Relaxed structures: UFe2P2

In UFe2P2, a fraction x of the U atoms was replaced by Li. Every composition used one cell of 10 atoms with 2 of these sites, and the atoms and the lattice relaxed.

LiFe2P2 (Fmmm), relaxed in PBEsol (VASP):
{"group": "Fmmm", "cell": {"a": 5.251, "b": 5.252, "c": 8.977}, "sites": [["Fe", "8f", 0.25, 0.25, 0.25], ["Li", "4a", 0, 0, 0], ["P", "8i", 0, 0, 0.3737]]}

LiFe2P2 (Fmmm), relaxed in r2SCAN (our DFT code):
{"group": "Fmmm", "cell": {"a": 5.254, "b": 5.255, "c": 9.027}, "sites": [["Fe", "8f", 0.25, 0.25, 0.25], ["Li", "4a", 0, 0, 0], ["P", "8i", 0, 0, 0.3731]]}
